Relaxed structures: BaGeF6

Biaxial strain was applied to BaGeF6 in the (0001) plane. Positive strain is tensile. The atoms and the rest of the lattice relaxed, so that the only stress is the imposed one.

BaGeF6 (R-3m), +0.8% biaxial strain in the (0001) plane, relaxed in PBE (GPAW):
{"group": "R-3m", "cell": {"a": 7.557, "c": 7.188}, "sites": [["Ba", "3b", 0, 0, 0.5], ["F", "18h", 0.1085, 0.5543, 0.8196], ["Ge", "3a", 0, 0, 0]]}

BaGeF6 (R-3m), +1.6% biaxial strain in the (0001) plane, relaxed in PBE (GPAW):
{"group": "R-3m", "cell": {"a": 7.617, "c": 7.161}, "sites": [["Ba", "3b", 0, 0, 0.5], ["F", "18h", 0.11, 0.555, 0.8201], ["Ge", "3a", 0, 0, 0]]}

BaGeF6 (R-3m), +2.4% biaxial strain in the (0001) plane, relaxed in PBE (GPAW):
{"group": "R-3m", "cell": {"a": 7.677, "c": 7.134}, "sites": [["Ba", "3b", 0, 0, 0.5], ["F", "18h", 0.1109, 0.2218, 0.154], ["Ge", "3a", 0, 0, 0]]}

BaGeF6 (R-3m), +2.4% biaxial strain in the (0001) plane, other dimensions held, relaxed in PBE (GPAW):
{"group": "R-3m", "cell": {"a": 7.677, "c": 7.219}, "sites": [["Ba", "3b", 0, 0, 0.5], ["F", "18h", 0.1109, 0.2217, 0.1526], ["Ge", "3a", 0, 0, 0]]}
